Relaxed structures: SnSi4C5

In SnSi4C5, one C atom in 20 (site 1 of 5) was replaced by N or As. All runs used one cell of 40 atoms, in which the atoms and the lattice relaxed.

N substituting for C (site 1 of 5) in SnSi4C5 (P3m1), 1 in 20, relaxed in PBEsol (GPAW):
{"group": "P3m1", "cell": {"a": 6.352, "c": 13.047}, "sites": [["C", "1a", 0, 0, 0.2704], ["C", "1a", 0, 0, 0.8418], ["C", "1b", "1/3", "2/3", 0.4587], ["C", "1c", "2/3", "1/3", 0.651], ["C", "3d", 0.0013, 0.5006, 0.8421], ["C", "3d", 0.1667, 0.3335, 0.6503], ["C", "3d", 0.3321, 0.1661, 0.0325], ["C", "3d", 0.3334, 0.1667, 0.4589], ["C", "3d", 0.5007, 0.0014, 0.2697], ["N", "1b", "1/3", "2/3", 0.0291], ["Si", "1a", 0, 0, 0.4129], ["Si", "1a", 0, 0, 0.9858], ["Si", "1b", "1/3", "2/3", 0.6041], ["Si", "1c", "2/3", "1/3", 0.7958], ["Si", "3d", 0.1666, 0.3333, 0.7946], ["Si", "3d", 0.3333, 0.1666, 0.6041], ["Si", "3d", 0.5001, 0.0002, 0.4126], ["Si", "3d", 0.5028, 0.0057, 0.985], ["Sn", "1b", "1/3", "2/3", 0.2018], ["Sn", "3d", 0.3324, 0.1662, 0.1997]]}

As substituting for C (site 1 of 5) in SnSi4C5 (P3m1), 1 in 20, relaxed in PBEsol (GPAW):
{"group": "P3m1", "cell": {"a": 6.434, "c": 13.191}, "sites": [["As", "1b", "1/3", "2/3", 0.0378], ["C", "1a", 0, 0, 0.269], ["C", "1a", 0, 0, 0.8414], ["C", "1b", "1/3", "2/3", 0.4591], ["C", "1c", "2/3", "1/3", 0.6468], ["C", "3d", 0.1663, 0.3327, 0.65], ["C", "3d", 0.3308, 0.1654, 0.0317], ["C", "3d", 0.3314, 0.1657, 0.4604], ["C", "3d", 0.5012, 0.0024, 0.8365], ["C", "3d", 0.5064, 0.0128, 0.2746], ["Si", "1a", 0, 0, 0.412], ["Si", "1a", 0, 0, 0.9854], ["Si", "1b", "1/3", "2/3", 0.6042], ["Si", "1c", "2/3", "1/3", 0.7894], ["Si", "3d", 0.1668, 0.3336, 0.7935], ["Si", "3d", 0.3316, 0.1658, 0.6038], ["Si", "3d", 0.5027, 0.0054, 0.4156], ["Si", "3d", 0.5235, 0.0469, 0.9773], ["Sn", "1b", "1/3", "2/3", 0.2265], ["Sn", "3d", 0.3336, 0.1668, 0.1994]]}
